Relaxed structures: K2PbGeO4

In K2PbGeO4, every Pb atom was replaced by Sn or Ba. Each began in the structure of K2PbGeO4, and the atoms and the lattice relaxed within its symmetry.

K2PbGeO4 (C2), relaxed in PBEsol (VASP):
{"group": "C2", "cell": {"a": 7.962, "b": 7.38, "c": 5.952, "beta": 126.54}, "sites": [["Ge", "2a", 0, 0.9484, 0], ["K", "2a", 0, 0.4209, 0], ["K", "2b", 0, 0.1573, 0.5], ["O", "4c", 0.1307, 0.826, 0.3254], ["O", "4c", 0.1903, 0.0884, 0.0239], ["Pb", "2b", 0, 0.6447, 0.5]]}

K2PbGeO4 (C2), relaxed in WC (Quantum ESPRESSO):
{"group": "C2", "cell": {"a": 7.944, "b": 7.361, "c": 5.947, "beta": 126.43}, "sites": [["Ge", "2a", 0, 0.9486, 0], ["K", "2a", 0, 0.4207, 0], ["K", "2b", 0, 0.1563, 0.5], ["O", "4c", 0.1311, 0.826, 0.3261], ["O", "4c", 0.1906, 0.0893, 0.0234], ["Pb", "2b", 0, 0.6439, 0.5]]}

K2PbGeO4 (C2), relaxed in LAK (VASP):
{"group": "C2", "cell": {"a": 8.022, "b": 7.367, "c": 6.01, "beta": 126.22}, "sites": [["Ge", "2a", 0, 0.9486, 0], ["K", "2a", 0, 0.4239, 0], ["K", "2b", 0, 0.1544, 0.5], ["O", "4c", 0.1295, 0.8253, 0.3243], ["O", "4c", 0.1899, 0.0912, 0.0238], ["Pb", "2b", 0, 0.6402, 0.5]]}

K2PbGeO4 (C2), relaxed in LDA (SIESTA):
{"group": "C2", "cell": {"a": 7.752, "b": 6.903, "c": 5.987, "beta": 126.2}, "sites": [["Ge", "2a", 0, 0.9499, 0], ["K", "2a", 0, 0.4344, 0], ["K", "2b", 0, 0.137, 0.5], ["O", "4c", 0.1398, 0.8238, 0.3289], ["O", "4c", 0.1921, 0.1029, 0.0186], ["Pb", "2b", 0, 0.6253, 0.5]]}

K2SnGeO4 (C2), unstable to distortion according to a learned potential, relaxed in LAK (VASP):
{"group": "C2", "cell": {"a": 8.016, "b": 7.266, "c": 5.799, "beta": 124.66}, "sites": [["Ge", "2a", 0, 0.95, 0], ["K", "2a", 0, 0.4257, 0], ["K", "2b", 0, 0.1557, 0.5], ["O", "4c", 0.1023, 0.8184, 0.3215], ["O", "4c", 0.1936, 0.0993, 0.0455], ["Sn", "2b", 0, 0.6334, 0.5]]}

K2SnGeO4 (C2), unstable to distortion according to a learned potential, relaxed in LDA (SIESTA):
{"group": "C2", "cell": {"a": 7.769, "b": 6.911, "c": 5.799, "beta": 125.55}, "sites": [["Ge", "2a", 0, 0.9493, 0], ["K", "2a", 0, 0.4335, 0], ["K", "2b", 0, 0.1464, 0.5], ["O", "4c", 0.121, 0.8171, 0.3303], ["O", "4c", 0.1956, 0.1058, 0.0352], ["Sn", "2b", 0, 0.6249, 0.5]]}

K2BaGeO4 (I-4), unstable to distortion according to a learned potential, relaxed in WC (Quantum ESPRESSO):
{"group": "I-4", "cell": {"a": 5.888, "c": 9.261}, "sites": [["Ba", "2d", 0, 0.5, 0.75], ["Ge", "2b", 0, 0, 0.5], ["K", "2a", 0, 0, 0], ["K", "2c", 0, 0.5, 0.25], ["O", "8g", 0.1752, 0.814, 0.6037]]}

K2BaGeO4 (started in I-4), unstable to distortion according to a learned potential, relaxed in LAK (VASP):
{"group": "C2", "cell": {"a": 8.459, "b": 9.119, "c": 5.983, "beta": 134.98}, "sites": [["Ba", "2b", 0, 0.6874, 0.5], ["Ge", "2a", 0, 0.9375, 0], ["K", "2a", 0, 0.4373, 0], ["K", "2b", 0, 0.1874, 0.5], ["O", "4c", 0.1757, 0.8334, 0.3606], ["O", "4c", 0.185, 0.0418, 0.0091]]}

K2BaGeO4 (C2), held on the lattice of K2PbGeO4, relaxed in PBEsol (VASP):
{"group": "C2", "cell": {"a": 7.962, "b": 7.377, "c": 5.953, "beta": 126.53}, "sites": [["Ba", "2b", 0, 0.6395, 0.5], ["Ge", "2a", 0, 0.9509, 0], ["K", "2a", 0, 0.4111, 0], ["K", "2b", 0, 0.1487, 0.5], ["O", "4c", 0.1551, 0.8366, 0.3293], ["O", "4c", 0.1847, 0.0883, 0.0055]]}

K2BaGeO4 (C2), held on the lattice of K2PbGeO4, relaxed in LAK (VASP):
{"group": "C2", "cell": {"a": 8.024, "b": 7.361, "c": 6.011, "beta": 126.22}, "sites": [["Ba", "2b", 0, 0.6323, 0.5], ["Ge", "2a", 0, 0.9513, 0], ["K", "2a", 0, 0.4158, 0], ["K", "2b", 0, 0.1454, 0.5], ["O", "4c", 0.156, 0.8364, 0.3284], ["O", "4c", 0.1831, 0.0913, 0.0029]]}

K2BaGeO4 (C2), held on the lattice of K2PbGeO4, relaxed in LDA (SIESTA):
{"group": "C2", "cell": {"a": 7.751, "b": 6.902, "c": 5.987, "beta": 126.19}, "sites": [["Ba", "2b", 0, 0.6094, 0.5], ["Ge", "2a", 0, 0.9556, 0], ["K", "2a", 0, 0.4336, 0], ["K", "2b", 0, 0.1179, 0.5], ["O", "4c", 0.1587, 0.8321, 0.3282], ["O", "4c", 0.1834, 0.1096, 0.9997]]}
